Relaxed structures: Ta2Al3C4

Biaxial strain was applied to Ta2Al3C4 in the (11-20) plane. Positive strain is tensile. Indices refer to the conventional cell of the ordered crystal (P63/mmc). The atoms and the rest of the lattice relaxed, so that the only stress is the imposed one.

Ta2Al3C4 (P63/mmc), -2% biaxial strain in the (11-20) plane, relaxed in r2SCAN (VASP):
{"group": "Cmcm", "cell": {"a": 3.329, "b": 5.571, "c": 21.067}, "sites": [["Al", "4c", 0, 0.3359, 0.25], ["Al", "8f", 0, 0.0023, 0.6563], ["C", "4a", 0, 0, 0], ["C", "4c", 0, 0.003, 0.75], ["C", "8f", 0, 0.3345, 0.1252], ["Ta", "8f", 0, 0.3363, 0.553]]}

Ta2Al3C4 (P63/mmc), -2% biaxial strain in the (11-20) plane, relaxed in PBEsol (Quantum ESPRESSO):
{"group": "Cmcm", "cell": {"a": 3.32, "b": 5.554, "c": 21.025}, "sites": [["Al", "4c", 0, 0.3356, 0.25], ["Al", "8f", 0, 0.003, 0.6558], ["C", "4a", 0, 0, 0], ["C", "4c", 0, 0.0035, 0.75], ["C", "8f", 0, 0.334, 0.1238], ["Ta", "8f", 0, 0.3362, 0.553]]}

Ta2Al3C4 (P63/mmc), -1% biaxial strain in the (11-20) plane, relaxed in r2SCAN (VASP):
{"group": "Cmcm", "cell": {"a": 3.304, "b": 5.628, "c": 21.282}, "sites": [["Al", "4c", 0, 0.335, 0.25], ["Al", "8f", 0, 0.0008, 0.6562], ["C", "4a", 0, 0, 0], ["C", "4c", 0, 0.001, 0.75], ["C", "8f", 0, 0.3342, 0.1248], ["Ta", "8f", 0, 0.3348, 0.5528]]}

Ta2Al3C4 (P63/mmc), -1% biaxial strain in the (11-20) plane, relaxed in PBEsol (Quantum ESPRESSO):
{"group": "Cmcm", "cell": {"a": 3.295, "b": 5.611, "c": 21.239}, "sites": [["Al", "4c", 0, 0.3347, 0.25], ["Al", "8f", 0, 0.0012, 0.6556], ["C", "4a", 0, 0, 0], ["C", "4c", 0, 0.0014, 0.75], ["C", "8f", 0, 0.3338, 0.1234], ["Ta", "8f", 0, 0.3347, 0.5528]]}

Ta2Al3C4 (P63/mmc), +1% biaxial strain in the (11-20) plane, relaxed in r2SCAN (VASP):
{"group": "Cmcm", "cell": {"a": 3.263, "b": 5.741, "c": 21.712}, "sites": [["Al", "4c", 0, 0.3314, 0.75], ["Al", "8f", 0, 0.0002, 0.6559], ["C", "4a", 0, 0, 0], ["C", "4c", 0, 0.0004, 0.75], ["C", "8f", 0, 0.3321, 0.6241], ["Ta", "8f", 0, 0.3322, 0.0523]]}

Ta2Al3C4 (P63/mmc), +1% biaxial strain in the (11-20) plane, relaxed in PBEsol (Quantum ESPRESSO):
{"group": "Cmcm", "cell": {"a": 3.252, "b": 5.724, "c": 21.668}, "sites": [["Al", "4c", 0, 0.3317, 0.75], ["Al", "8f", 0, 0.0007, 0.6552], ["C", "4a", 0, 0, 0], ["C", "4c", 0, 0.0008, 0.75], ["C", "8f", 0, 0.3325, 0.6227], ["Ta", "8f", 0, 0.3322, 0.0523]]}

Ta2Al3C4 (P63/mmc), +2% biaxial strain in the (11-20) plane, relaxed in r2SCAN (VASP):
{"group": "Cmcm", "cell": {"a": 3.245, "b": 5.798, "c": 21.927}, "sites": [["Al", "4c", 0, 0.3286, 0.75], ["Al", "8f", 0, 0.0005, 0.1556], ["C", "4a", 0, 0, 0], ["C", "4c", 0, 0.0003, 0.25], ["C", "8f", 0, 0.3302, 0.6237], ["Ta", "8f", 0, 0.3311, 0.052]]}

Ta2Al3C4 (P63/mmc), +2% biaxial strain in the (11-20) plane, relaxed in PBEsol (Quantum ESPRESSO):
{"group": "Cmcm", "cell": {"a": 3.234, "b": 5.781, "c": 21.883}, "sites": [["Al", "4c", 0, 0.3296, 0.75], ["Al", "8f", 0, 0.0007, 0.655], ["C", "4a", 0, 0, 0], ["C", "4c", 0, 0.001, 0.75], ["C", "8f", 0, 0.3313, 0.6222], ["Ta", "8f", 0, 0.3312, 0.052]]}

Ta2Al3C4 (P63/mmc), +2% biaxial strain in the (11-20) plane, other dimensions held, relaxed in r2SCAN (VASP):
{"group": "Cmcm", "cell": {"a": 3.282, "b": 5.798, "c": 21.927}, "sites": [["Al", "4c", 0, 0.3302, 0.75], ["Al", "8f", 0, 0.0005, 0.1554], ["C", "4a", 0, 0, 0], ["C", "4c", 0, 0.0003, 0.25], ["C", "8f", 0, 0.3312, 0.6237], ["Ta", "8f", 0, 0.3319, 0.0518]]}

Ta2Al3C4 (P63/mmc), +2% biaxial strain in the (11-20) plane, other dimensions held, relaxed in PBEsol (Quantum ESPRESSO):
{"group": "Cmcm", "cell": {"a": 3.272, "b": 5.781, "c": 21.883}, "sites": [["Al", "4c", 0, 0.3308, 0.75], ["Al", "8f", 0, 0.0002, 0.6548], ["C", "4a", 0, 0, 0], ["C", "4c", 0, 0.0004, 0.75], ["C", "8f", 0, 0.3318, 0.6222], ["Ta", "8f", 0, 0.332, 0.0518]]}
